Cubic NbMoNiAl from first principles

This crystal was modelled from TaMoNiAl (I-4m2; itself made from TaAl3 by substitution) by replacing Ta by Nb.

Our DFT code relaxed the cell in r2SCAN, with our DFT code's soft PAW datasets, plane waves to 500 eV, Gaussian smearing of 0.1 eV. That geometry also served for PBEsol+SOC (VASP). A copy was also relaxed with the hybrid HSE06 (our DFT code) and PBEsol (our DFT code).

Computing times, on virtual CPUs of a shared Intel Xeon server
Method | k-points | One run
r2SCAN (our DFT code) | 12×12×12 | 1.7 min on 1 CPU
PBEsol (our DFT code) | 12×12×12 | 73 s on 1 CPU
PBEsol+SOC (VASP) | 12×12×12 | not given
r2SCAN (our DFT code, second run) | 12×12×12 | 82 s on 1 CPU
HSE06 (our DFT code) | 10×10×10 | 3.3 min on 8 CPUs
RPA@r2SCAN (VASP) | n/a | not given
PBEsol+DMFT (w2dynamics) | 16×16×16 | not given
One run is the wall time to compute the 4-atom cell from scratch, at fixed geometry with those k-points, plus any analysis of its bands, orbitals and charges, which differs between methods. The RPA's time for a cell covers about twenty starts of its program, on the primitive cell and several k-meshes, which count as one run. DMFT's k-points and times are for primitive cells, which can have fewer atoms, and one run covers its bands and all the iterations of its loop.

The properties listed below are for a state with no moment on Ni. HSE06 tends to make a metal's bands too wide and its moments too large, so a GGA is often nearer to measurement. The density of states is a broadened average over interpolated bands, and can be 20% or more from the value at the Fermi level itself.

data_NbMoNiAl
_symmetry_space_group_name_H-M 'F-43m'
_symmetry_Int_Tables_number 216
_cell_length_a 6.174
_cell_length_b 6.174
_cell_length_c 6.174
_cell_angle_alpha 90
_cell_angle_beta 90
_cell_angle_gamma 90
loop_
_atom_site_label
_atom_site_fract_x
_atom_site_fract_y
_atom_site_fract_z
Al1 0 0 0.5
Ni1 0.25 0.25 0.75
Mo1 0.25 0.25 0.25
Nb1 0 0 0

At 0 K, r2SCAN finds no imaginary vibration at the zone centre. The RPA's numerical error is about 5 meV per atom in a crystal with a clear gap and 15 in one without, or at times three times that, so it doesn't resolve smaller differences. Its formation energies count from magnetic elements whose own energies can be 0.1 to 0.2 eV per atom off. In RPA@r2SCAN (VASP), at the r2SCAN geometry, this crystal's formation energy from the elements is −0.115 eV/atom.

Property | Method and value
Formation energy (eV/atom) | r2SCAN gives −0.144, HSE06 gives −0.156, PBEsol gives −0.111
Volume per atom (Å³) | r2SCAN gives 14.71, HSE06 gives 14.60, PBEsol gives 14.45
Bulk modulus (GPa) | HSE06 gives 193, PBEsol gives 191
Density of states at E_F (states/eV per atom) | r2SCAN gives 0.46, HSE06 gives 0.10, PBEsol gives 0.62, PBEsol+SOC gives 0.64
Shear modulus (GPa) | HSE06 gives 86, PBEsol gives 62
Debye temperature from elasticity (K) | HSE06 gives 452, PBEsol gives 387

It has no band gap in r2SCAN, and the states at the Fermi level are mainly Nb d, Mo d and Ni d. It has none in HSE06 either. Dynamical mean-field theory (PBEsol+DMFT in w2dynamics; U = 3.2 eV and J = 0.53 eV on Mo d; U = 3 eV and J = 0.48 eV on Nb d; U = 8.5 eV and J = 0.93 eV on Ni d) describes the paramagnet at 600 K. Such results depend on U and J. The paramagnet is a Fermi liquid. It has a mass enhancement of 1.2 and no large unscreened d moment.